Relaxed structures: Bi4SeSTe4

The S and Se atoms of Bi4SeSTe4 were arranged in different patterns on the sites that they share. All patterns used one cell of 20 atoms with 4 of these sites, and the atoms and the lattice relaxed.

Bi4SeSTe4 (Pm), relaxed in rev-vdW-DF2 (VASP):
{"group": "Pm", "cell": {"a": 7.451, "b": 4.319, "c": 10.316, "beta": 102.58}, "sites": [["Bi", "1a", 0.4067, 0, 0.2113], ["Bi", "1a", 0.6004, 0, 0.7899], ["Bi", "1b", 0.1078, 0.5, 0.7967], ["Bi", "1b", 0.8881, 0.5, 0.2093], ["S", "1a", 0.7714, 0, 0.3434], ["Se", "1a", 0.2203, 0, 0.644], ["Te", "1a", 0.0001, 0, 0.0052], ["Te", "1b", 0.2837, 0.5, 0.3855], ["Te", "1b", 0.5011, 0.5, 0], ["Te", "1b", 0.7205, 0.5, 0.6148]]}

Bi4SeSTe4 (Pm), relaxed in r2SCAN+D3(BJ) (VASP):
{"group": "Pm", "cell": {"a": 7.402, "b": 4.294, "c": 10.469, "beta": 102.04}, "sites": [["Bi", "1a", 0.4044, 0, 0.2079], ["Bi", "1a", 0.6025, 0, 0.7943], ["Bi", "1b", 0.11, 0.5, 0.8004], ["Bi", "1b", 0.886, 0.5, 0.2045], ["S", "1a", 0.7664, 0, 0.3338], ["Se", "1a", 0.2259, 0, 0.6536], ["Te", "1a", 0, 0, 0.0046], ["Te", "1b", 0.2791, 0.5, 0.3769], ["Te", "1b", 0.5009, 0.5, 0.0002], ["Te", "1b", 0.7248, 0.5, 0.6239]]}

Bi4SeSTe4 (C2/m), C2/m order with 100% unlike pairs, relaxed in HSE06+D3 (VASP):
{"group": "C2/m", "cell": {"a": 14.773, "b": 8.553, "c": 11.499, "beta": 116.71}, "sites": [["Bi", "4i", 0.0966, 0.5, 0.7932], ["Bi", "4i", 0.0992, 0, 0.7958], ["Bi", "8j", 0.1563, 0.2527, 0.2011], ["S", "4i", 0.2195, 0, 0.6724], ["Se", "4i", 0.2138, 0.5, 0.6541], ["Te", "2a", 0, 0, 0], ["Te", "2b", 0, 0.5, 0], ["Te", "4e", 0.25, 0.25, 0], ["Te", "8j", 0.0475, 0.249, 0.3734]]}

Bi4SeSTe4 (C2/m), C2/m order with 100% unlike pairs, relaxed in rev-vdW-DF2 (VASP):
{"group": "C2/m", "cell": {"a": 14.9, "b": 8.635, "c": 11.343, "beta": 117.27}, "sites": [["Bi", "4i", 0.0949, 0.5, 0.7881], ["Bi", "4i", 0.0978, 0, 0.7909], ["Bi", "8j", 0.1579, 0.2529, 0.2061], ["S", "4i", 0.2157, 0, 0.6593], ["Se", "4i", 0.2107, 0.5, 0.6419], ["Te", "2a", 0, 0, 0], ["Te", "2b", 0, 0.5, 0], ["Te", "4e", 0.25, 0.25, 0], ["Te", "8j", 0.0517, 0.2484, 0.385]]}

Bi4SeSTe4 (C2/m), C2/m order with 100% unlike pairs, relaxed in r2SCAN+D3(BJ) (VASP):
{"group": "C2/m", "cell": {"a": 14.803, "b": 8.584, "c": 11.496, "beta": 116.94}, "sites": [["Bi", "4i", 0.0957, 0.5, 0.792], ["Bi", "4i", 0.0985, 0, 0.7946], ["Bi", "8j", 0.1569, 0.2527, 0.202], ["S", "4i", 0.2179, 0, 0.6685], ["Se", "4i", 0.2127, 0.5, 0.6514], ["Te", "2a", 0, 0, 0], ["Te", "2b", 0, 0.5, 0], ["Te", "4e", 0.25, 0.25, 0], ["Te", "8j", 0.0495, 0.2486, 0.3763]]}

Bi4SeSTe4 (C2/m), C2/m order with 67% unlike pairs, relaxed in HSE06+D3 (VASP):
{"group": "C2/m", "cell": {"a": 14.781, "b": 8.554, "c": 11.498, "beta": 116.71}, "sites": [["Bi", "4i", 0.151, 0, 0.2046], ["Bi", "4i", 0.1532, 0.5, 0.2063], ["Bi", "8j", 0.0937, 0.246, 0.7989], ["S", "4i", 0.0306, 0, 0.3284], ["Se", "4i", 0.0361, 0.5, 0.345], ["Te", "4g", 0, 0.2499, 0], ["Te", "4i", 0.2488, 0.5, 0.997], ["Te", "8j", 0.2025, 0.249, 0.6266]]}

Bi4SeSTe4 (C2/m), C2/m order with 67% unlike pairs, relaxed in rev-vdW-DF2 (VASP):
{"group": "C2/m", "cell": {"a": 14.899, "b": 8.639, "c": 11.34, "beta": 117.32}, "sites": [["Bi", "4i", 0.1535, 0, 0.2111], ["Bi", "4i", 0.154, 0.5, 0.21], ["Bi", "8j", 0.092, 0.2455, 0.7939], ["S", "4i", 0.0348, 0, 0.3417], ["Se", "4i", 0.0391, 0.5, 0.3573], ["Te", "4g", 0, 0.2492, 0], ["Te", "4i", 0.2482, 0.5, 0.9962], ["Te", "8j", 0.1981, 0.2479, 0.6148]]}

Bi4SeSTe4 (C2/m), C2/m order with 67% unlike pairs, relaxed in r2SCAN+D3(BJ) (VASP):
{"group": "C2/m", "cell": {"a": 14.806, "b": 8.587, "c": 11.496, "beta": 116.99}, "sites": [["Bi", "4i", 0.1523, 0, 0.2067], ["Bi", "4i", 0.1536, 0.5, 0.2066], ["Bi", "8j", 0.093, 0.2459, 0.798], ["S", "4i", 0.0324, 0, 0.3323], ["Se", "4i", 0.0373, 0.5, 0.3477], ["Te", "4g", 0, 0.2494, 0], ["Te", "4i", 0.2487, 0.5, 0.9967], ["Te", "8j", 0.2003, 0.2483, 0.6236]]}
